Computed properties of Mg4CoNi (C222)

Mg4CoNi was derived from Mg2Ni (P6222) by replacing 50% of the Ni by Co in an ordered pattern.

We optimised the atoms and lattice with plane-wave PBEsol, keeping the symmetry. For comparison we relaxed it with the machine-learned potential MACE-MPA-0.

Computing times, on virtual CPUs of a shared Intel Xeon (Granite Rapids) server
Method | k-points | One run
PBEsol | 7×7×2 | 2 min on 16 CPUs
MACE-MPA-0 | n/a | under 1 s on 1 CPU
One run is the wall time to compute the 18-atom cell from scratch, at fixed geometry with those k-points, plus any analysis of its bands, orbitals and charges, which differs between methods.

Bulk Mg4CoNi was computed with parallel spins. At its relaxed geometry under PBEsol, the lower of two antiparallel starts ends within 15 meV per magnetic atom, so the true order is left open.

Formation energy (eV/atom): PBEsol gives −0.013, MACE-MPA-0 gives −0.054
Spin moment per atom (μB): PBEsol gives 0.13
Volume per atom (Å³): PBEsol gives 16.60, MACE-MPA-0 gives 17.30
Bulk modulus (GPa): MACE-MPA-0 gives 61

It has no band gap in PBEsol, and the states at the Fermi level are mainly Co d and Ni d. The force field EAM disagrees on the volume per atom, giving 19.16 Å³. r2SCAN in a DFT program has no result, as it didn't converge within the allowed steps.

At 0 K, MACE-MPA-0 finds no imaginary vibration in a supercell of 72 atoms. Its PBEsol energy of mixing from Mg2Ni and Mg2Co in the P6222 structure is +24 meV/atom.

The crystal is orthorhombic (C222). Its primitive cell in extended XYZ format, in Å:
18
Lattice="2.5596 0 4.4461 -5.1193 0 0 0 -13.1297 0" pbc="T T T"
Mg 1.28 -1.514 2.223
Mg -1.28 -5.902 2.223
Mg -2.56 -10.273 0
Mg 1.28 -11.605 2.223
Mg -1.28 -2.862 2.223
Mg -2.56 -7.233 0
Mg -1.256 -13.125 0.742
Mg 1.303 -4.381 3.704
Mg 0 -8.753 1.474
Mg -2.56 -8.753 2.972
Mg -3.863 -4.381 0.742
Mg -1.303 -13.125 3.704
Co 0 -2.188 0
Co 1.28 -6.564 2.223
Co -1.28 -10.943 2.223
Ni 0 -6.573 0
Ni 0 -10.934 0
Ni -2.56 -2.188 0